Relaxed structures: Ge2SSe

In Ge2SSe, every Ge atom was replaced by Sn or Pb. Each began in the structure of Ge2SSe, and the atoms and the lattice relaxed within its symmetry.

Sn2SSe (Pmc21), relaxed in rVV10:
{"group": "Pmc2_1", "cell": {"a": 4.155, "b": 4.526, "c": 11.704}, "sites": [["S", "2a", 0, 0.2251, 0.8504], ["Se", "2b", 0.5, 0.2746, 0.1436], ["Sn", "2a", 0, 0.146, 0.6247], ["Sn", "2b", 0.5, 0.3927, 0.3813]]}
